Relaxed structures: Ca4Mg2As2BiSb

A uniaxial stress strained Ca4Mg2As2BiSb along [001]. Positive strain is tensile. Indices refer to the conventional cell of the ordered crystal (Cm). The atoms and the rest of the lattice relaxed, so that the only stress is the imposed one.

Ca4Mg2As2BiSb (Cm), relaxed in r2SCAN (VASP):
{"group": "Cm", "cell": {"a": 16.595, "b": 4.43, "c": 7.728, "beta": 90.24}, "sites": [["As", "2a", 0.1754, 0, 0.2447], ["As", "2a", 0.3249, 0.5, 0.746], ["Bi", "2a", 0.07, 0.5, 0.707], ["Ca", "2a", 0.0384, 0, 0.0018], ["Ca", "2a", 0.2129, 0, 0.6257], ["Ca", "2a", 0.2882, 0.5, 0.1271], ["Ca", "2a", 0.4593, 0.5, 0.4983], ["Mg", "2a", 0.0995, 0.5, 0.3316], ["Mg", "2a", 0.3999, 0, 0.8351], ["Sb", "2a", 0.4316, 0, 0.2044]]}

Ca4Mg2As2BiSb (Cm), relaxed in LAK (VASP):
{"group": "Cm", "cell": {"a": 16.71, "b": 4.451, "c": 7.784, "beta": 90.43}, "sites": [["As", "2a", 0.1759, 0, 0.2435], ["As", "2a", 0.3246, 0.5, 0.7459], ["Bi", "2a", 0.0718, 0.5, 0.7096], ["Ca", "2a", 0.0371, 0, 0.0037], ["Ca", "2a", 0.2136, 0, 0.6224], ["Ca", "2a", 0.2877, 0.5, 0.1246], ["Ca", "2a", 0.459, 0.5, 0.5011], ["Mg", "2a", 0.0994, 0.5, 0.3295], ["Mg", "2a", 0.4, 0, 0.8352], ["Sb", "2a", 0.4309, 0, 0.2061]]}

Ca4Mg2As2BiSb (Cm), -0.5% uniaxial strain along [001], relaxed in r2SCAN (VASP):
{"group": "Cm", "cell": {"a": 16.616, "b": 4.435, "c": 7.687, "beta": 90.24}, "sites": [["As", "2a", 0.1752, 0, 0.2438], ["As", "2a", 0.325, 0.5, 0.7451], ["Bi", "2a", 0.0702, 0.5, 0.7077], ["Ca", "2a", 0.0378, 0, 0.0018], ["Ca", "2a", 0.2128, 0, 0.6266], ["Ca", "2a", 0.2883, 0.5, 0.128], ["Ca", "2a", 0.4599, 0.5, 0.4983], ["Mg", "2a", 0.0996, 0.5, 0.3309], ["Mg", "2a", 0.3998, 0, 0.8344], ["Sb", "2a", 0.4314, 0, 0.205]]}

Ca4Mg2As2BiSb (Cm), -0.5% uniaxial strain along [001], relaxed in PBEsol (VASP):
{"group": "Cm", "cell": {"a": 16.409, "b": 4.425, "c": 7.58, "beta": 90.26}, "sites": [["As", "2a", 0.1758, 0, 0.2406], ["As", "2a", 0.3243, 0.5, 0.7424], ["Bi", "2a", 0.0728, 0.5, 0.7124], ["Ca", "2a", 0.0356, 0, 0.0032], ["Ca", "2a", 0.2139, 0, 0.6244], ["Ca", "2a", 0.2874, 0.5, 0.1266], ["Ca", "2a", 0.4618, 0.5, 0.4994], ["Mg", "2a", 0.0993, 0.5, 0.3298], ["Mg", "2a", 0.4001, 0, 0.8335], ["Sb", "2a", 0.429, 0, 0.2093]]}

Ca4Mg2As2BiSb (Cm), +0.5% uniaxial strain along [001], relaxed in r2SCAN (VASP):
{"group": "Cm", "cell": {"a": 16.585, "b": 4.424, "c": 7.764, "beta": 90.25}, "sites": [["As", "2a", 0.1755, 0, 0.2454], ["As", "2a", 0.3247, 0.5, 0.7466], ["Bi", "2a", 0.0698, 0.5, 0.7065], ["Ca", "2a", 0.039, 0, 0.0019], ["Ca", "2a", 0.2128, 0, 0.6253], ["Ca", "2a", 0.2882, 0.5, 0.1265], ["Ca", "2a", 0.4588, 0.5, 0.4984], ["Mg", "2a", 0.0995, 0.5, 0.3319], ["Mg", "2a", 0.4, 0, 0.8354], ["Sb", "2a", 0.4317, 0, 0.2038]]}

Ca4Mg2As2BiSb (Cm), +0.5% uniaxial strain along [001], relaxed in PBEsol (VASP):
{"group": "Cm", "cell": {"a": 16.38, "b": 4.412, "c": 7.656, "beta": 90.23}, "sites": [["As", "2a", 0.1761, 0, 0.2423], ["As", "2a", 0.3241, 0.5, 0.7441], ["Bi", "2a", 0.0723, 0.5, 0.7109], ["Ca", "2a", 0.0368, 0, 0.0033], ["Ca", "2a", 0.2141, 0, 0.6229], ["Ca", "2a", 0.2873, 0.5, 0.125], ["Ca", "2a", 0.4606, 0.5, 0.4993], ["Mg", "2a", 0.0991, 0.5, 0.3311], ["Mg", "2a", 0.4003, 0, 0.8347], ["Sb", "2a", 0.4293, 0, 0.208]]}

Ca4Mg2As2BiSb (Cm), +1% uniaxial strain along [001], relaxed in r2SCAN (VASP):
{"group": "Cm", "cell": {"a": 16.567, "b": 4.419, "c": 7.803, "beta": 90.24}, "sites": [["As", "2a", 0.1757, 0, 0.2461], ["As", "2a", 0.3246, 0.5, 0.7473], ["Bi", "2a", 0.0697, 0.5, 0.7059], ["Ca", "2a", 0.0395, 0, 0.002], ["Ca", "2a", 0.2129, 0, 0.6245], ["Ca", "2a", 0.2882, 0.5, 0.1258], ["Ca", "2a", 0.4583, 0.5, 0.4984], ["Mg", "2a", 0.0993, 0.5, 0.3324], ["Mg", "2a", 0.4001, 0, 0.8358], ["Sb", "2a", 0.4319, 0, 0.2033]]}

Ca4Mg2As2BiSb (Cm), +1% uniaxial strain along [001], relaxed in PBEsol (VASP):
{"group": "Cm", "cell": {"a": 16.364, "b": 4.406, "c": 7.694, "beta": 90.24}, "sites": [["As", "2a", 0.1763, 0, 0.2433], ["As", "2a", 0.3239, 0.5, 0.7448], ["Bi", "2a", 0.0721, 0.5, 0.7102], ["Ca", "2a", 0.0375, 0, 0.0033], ["Ca", "2a", 0.2141, 0, 0.6222], ["Ca", "2a", 0.2872, 0.5, 0.1243], ["Ca", "2a", 0.4599, 0.5, 0.4993], ["Mg", "2a", 0.099, 0.5, 0.3316], ["Mg", "2a", 0.4003, 0, 0.8353], ["Sb", "2a", 0.4296, 0, 0.2072]]}

Ca4Mg2As2BiSb (Cm), +1% uniaxial strain along [001], relaxed in LAK (VASP):
{"group": "Cm", "cell": {"a": 16.685, "b": 4.44, "c": 7.864, "beta": 90.45}, "sites": [["As", "2a", 0.1761, 0, 0.2452], ["As", "2a", 0.3244, 0.5, 0.7471], ["Bi", "2a", 0.0714, 0.5, 0.7084], ["Ca", "2a", 0.0381, 0, 0.0041], ["Ca", "2a", 0.2136, 0, 0.6222], ["Ca", "2a", 0.2876, 0.5, 0.1234], ["Ca", "2a", 0.4582, 0.5, 0.5007], ["Mg", "2a", 0.0992, 0.5, 0.3302], ["Mg", "2a", 0.4002, 0, 0.8357], ["Sb", "2a", 0.4312, 0, 0.2047]]}

Ca4Mg2As2BiSb (Cm), +1% uniaxial strain along [001], other dimensions held, relaxed in r2SCAN (VASP):
{"group": "Cm", "cell": {"a": 16.6, "b": 4.429, "c": 7.803, "beta": 90.24}, "sites": [["As", "2a", 0.1756, 0, 0.246], ["As", "2a", 0.3247, 0.5, 0.7472], ["Bi", "2a", 0.0696, 0.5, 0.706], ["Ca", "2a", 0.0394, 0, 0.002], ["Ca", "2a", 0.2128, 0, 0.6247], ["Ca", "2a", 0.2882, 0.5, 0.126], ["Ca", "2a", 0.4584, 0.5, 0.4985], ["Mg", "2a", 0.0994, 0.5, 0.3322], ["Mg", "2a", 0.4, 0, 0.8357], ["Sb", "2a", 0.432, 0, 0.2033]]}

Ca4Mg2As2BiSb (Cm), +1% uniaxial strain along [001], other dimensions held, relaxed in PBEsol (VASP):
{"group": "Cm", "cell": {"a": 16.395, "b": 4.418, "c": 7.694, "beta": 90.27}, "sites": [["As", "2a", 0.1762, 0, 0.2432], ["As", "2a", 0.324, 0.5, 0.7446], ["Bi", "2a", 0.0721, 0.5, 0.7104], ["Ca", "2a", 0.0373, 0, 0.0033], ["Ca", "2a", 0.214, 0, 0.6226], ["Ca", "2a", 0.2873, 0.5, 0.1244], ["Ca", "2a", 0.4601, 0.5, 0.4993], ["Mg", "2a", 0.0991, 0.5, 0.3315], ["Mg", "2a", 0.4003, 0, 0.835], ["Sb", "2a", 0.4297, 0, 0.2072]]}
